Computed properties of AgCuSn2 (P4mm)

This crystal was built from AgCuIn2 (P4mm; itself made from TiCu by substitution) by replacing In by Sn.

rev-vdW-DF2: plane-wave DFT (VASP), gave the structure

Computing times, on virtual CPUs of a shared server
Method | k-points | One run
rev-vdW-DF2 (VASP) | 12×12×5 | not given
MS2 (GPAW) | 12×12×5 | 4 min on 2 CPUs
One run is the wall time to compute the 4-atom cell from scratch, at fixed geometry with those k-points, plus any analysis of its bands, orbitals and charges, which differs between methods.

A machine-learned potential finds that this structure, once disturbed, distorts and gains at least 13 meV per atom. The density of states is a broadened average over interpolated bands, and can be 20% or more from the value at the Fermi level itself. The Fermi velocity is from interpolated bands, which at times puts it 10 to 20% too low.

The crystal is tetragonal (P4mm). Its primitive cell in POSCAR format:
AgCuSn2
1.0
3.2085 0 0
0 3.2085 0
0 0 7.9784
Cu Ag Sn
1 1 2
Direct
0.5 0.5 0.1032
0 0 0.919
0 0 0.3134
0.5 0.5 0.6644

Property | rev-vdW-DF2
Formation energy (eV/atom) | 0.067
Volume per atom (Å³) | 20.53
Density of states at E_F (states/eV per atom) | 0.44
Mean Fermi velocity (10⁵ m/s) | 8.8

It has no band gap in rev-vdW-DF2.

In rev-vdW-DF2 it is unstable against its elements.